Relaxed structures: FeBi2HfO6

In FeBi2HfO6, one Bi atom in 8 was replaced by Sn or Pb. All runs used one cell of 40 atoms, in which the atoms and the lattice relaxed.

FeBi2HfO6 (P21/c), spin-polarized, relaxed in r2SCAN:
{"group": "P2_1/c", "cell": {"a": 5.557, "b": 6.039, "c": 9.483, "beta": 124.5}, "sites": [["Bi", "4e", 0.2385, 0.0435, 0.7525], ["Fe", "2a", 0, 0, 0], ["Hf", "2d", 0.5, 0, 0.5], ["O", "4e", 0.1322, 0.1736, 0.4485], ["O", "4e", 0.2772, 0.6997, 0.4451], ["O", "4e", 0.3648, 0.0362, 0.2449]]}

FeBi2HfO6 (P21/c), spin-polarized, relaxed in PBEsol:
{"group": "P2_1/c", "cell": {"a": 5.516, "b": 6.009, "c": 9.376, "beta": 124.1}, "sites": [["Bi", "4e", 0.2353, 0.0493, 0.7524], ["Fe", "2a", 0, 0, 0], ["Hf", "2d", 0.5, 0, 0.5], ["O", "4e", 0.1343, 0.1769, 0.4502], ["O", "4e", 0.2741, 0.7005, 0.4472], ["O", "4e", 0.3598, 0.0368, 0.2428]]}

Sn substituting for Bi in FeBi2HfO6 (P21/c), 1 in 8, spin-polarized, relaxed in r2SCAN:
40
Lattice="5.5647 5.7431 -0.0417 -5.7559 5.9218 0.0359 -5.576 0.0834 8.0404" pbc="T T T"
Hf -2.81 2.937 0.031
Fe -0.041 5.714 -0.002
O -1.957 4.853 0.212
O -1.196 7.85 0.164
O 3.832 4.644 0.478
O -1.201 1.704 0.567
Bi -3.001 6.174 1.854
O -3.351 2.884 2.049
Sn -0.077 2.966 2.036
O -5.081 5.681 1.995
Bi 3.028 5.979 2.027
O 0.186 6.302 1.988
O -3.626 8.468 1.989
Bi -0.063 8.541 2.043
O -1.107 1.56 3.357
O -1.829 10.505 3.522
O -1.914 4.903 3.855
Hf 0.013 5.684 3.949
O -1.087 7.72 3.91
Fe -2.821 2.915 4.004
Hf -5.68 5.842 4.043
Fe -2.966 8.785 4.042
O -4.004 7.035 4.361
O -4.551 10.071 4.359
O -4.044 1.275 4.548
O -4.613 4.167 4.509
Bi -5.606 2.601 5.823
Bi -2.805 5.53 5.757
O -2.36 3.208 6.001
O -0.57 5.964 6.025
O -6.277 6.147 6.01
O -2.258 8.978 6.032
Bi -8.575 5.636 6.21
Bi -5.66 8.447 6.306
O -4.143 7.281 7.546
O -4.515 9.99 7.526
O -4.518 4.229 7.753
O -9.457 7.048 7.791
Hf -2.879 3.082 8.002
Fe -5.76 11.666 8.023

Sn substituting for Bi in FeBi2HfO6 (P21/c), 1 in 8, spin-polarized, relaxed in PBEsol:
40
Lattice="5.5287 5.8922 -0.0029 -5.5402 5.9025 -0.0224 -5.3847 -0.0119 7.8493" pbc="T T T"
Hf -2.729 2.939 0.001
Hf 2.704 3.015 -0.002
Fe 0.008 5.838 -0.002
Fe -0.025 11.779 -0.021
O -1.837 4.801 0.282
O -1.012 7.826 0.278
O -1.068 1.774 0.424
O 3.788 4.736 0.413
O -4.837 5.672 1.911
O 0.594 5.898 1.896
Bi -2.683 6.201 1.879
O -3.316 2.768 1.996
Sn -0.051 3.049 1.982
Bi 2.907 6.185 2.003
O -3.302 8.593 1.985
Bi -0.036 9.079 1.987
O -1.034 1.646 3.422
O -1.63 10.638 3.453
O -0.854 7.733 3.629
O -1.777 4.905 3.666
Fe -2.669 2.934 3.924
Hf 0.099 5.774 3.863
Hf -5.466 5.888 3.923
Fe -2.725 8.847 3.916
O -3.741 1.083 4.33
O -4.462 4.105 4.303
O -3.764 7.022 4.294
O -4.346 10.061 4.39
Bi -5.363 2.589 5.734
O -2.087 3.133 5.843
Bi -2.699 5.591 5.786
O -2.015 9.043 5.837
Bi -8.297 5.595 5.939
O -6.036 6.106 5.901
O -0.497 6.099 5.9
Bi -5.348 8.487 6.027
O -3.715 7.164 7.324
O -4.349 4.086 7.437
O -4.333 9.955 7.438
O -9.151 7.041 7.492

Pb substituting for Bi in FeBi2HfO6 (P21/c), 1 in 8, spin-polarized, relaxed in r2SCAN:
40
Lattice="5.6391 5.9351 -0.0237 -5.5633 5.8652 0.0005 -5.481 -0.0492 7.9504" pbc="T T T"
Hf -2.76 2.938 0.025
Hf 2.766 2.97 0.001
Fe 0.022 5.862 0.019
Fe 0.063 11.793 -0.011
O -0.921 7.876 0.14
O 3.728 4.87 0.223
O -1.172 1.69 0.41
O -1.775 4.699 0.428
O 0.617 5.847 1.937
O -3.366 2.731 2.024
Pb -0.002 3.15 1.961
O -4.839 5.59 1.987
Bi -2.701 6.116 2.032
Bi 2.997 6.175 1.978
O -3.062 8.665 2.003
Bi 0.059 9.135 2.181
O -1.517 10.628 3.428
O -1.142 1.587 3.482
O -1.669 4.795 3.588
O -0.819 7.737 3.696
Hf 0.126 5.812 3.929
Fe -2.695 2.894 3.989
Hf -5.493 5.924 4.012
Fe -2.704 8.842 3.974
O -3.749 6.981 4.228
O -4.605 3.979 4.259
O -4.265 10.113 4.422
O -3.844 1.094 4.481
Bi -5.465 2.594 5.836
O -2.138 3.162 5.908
O -0.53 6.082 5.936
O -2.022 9.043 5.921
Bi -8.406 5.572 6.004
Bi -2.658 5.567 6.038
O -6.048 6.02 5.981
Bi -5.414 8.461 6.21
O -3.749 7.156 7.392
O -4.413 4.001 7.523
O -4.329 9.992 7.479
O -9.247 6.983 7.592

Pb substituting for Bi in FeBi2HfO6 (P21/c), 1 in 8, spin-polarized, relaxed in PBEsol:
40
Lattice="5.5741 5.9088 -0.0007 -5.5304 5.8689 -0.0152 -5.4058 -0.0299 7.863" pbc="T T T"
Hf -2.741 2.928 0.009
Hf 2.757 2.981 0.006
Fe 0.015 5.862 0.017
Fe 5.549 5.911 0.009
O -0.924 7.84 0.22
O 3.755 4.808 0.314
O -1.138 1.712 0.377
O -1.777 4.722 0.371
O -4.841 5.642 1.93
O 0.623 5.797 1.911
O -3.358 2.725 1.994
Pb -0.003 3.157 1.964
Bi -2.671 6.151 1.966
Bi 2.951 6.183 1.989
O -3.088 8.622 1.999
Bi -0.005 9.11 2.064
O -1.113 1.618 3.492
O -1.566 10.62 3.457
O -1.688 4.806 3.588
O -0.831 7.705 3.617
Fe -2.677 2.909 3.943
Hf 0.116 5.809 3.906
Hf -5.465 5.898 3.949
Fe -2.681 8.829 3.942
O -3.716 6.968 4.246
O -4.507 4.033 4.26
O -3.779 1.091 4.386
O -4.301 10.052 4.391
Bi -5.368 2.6 5.787
O -2.07 3.138 5.851
Bi -8.306 5.56 5.937
Bi -2.683 5.573 5.904
O -6.007 6.038 5.934
O -0.509 6.088 5.905
O -2.004 9.039 5.852
Bi -5.34 8.477 6.056
O -3.698 7.128 7.328
O -4.344 4.034 7.435
O -4.303 9.972 7.42
O -9.164 7.008 7.507
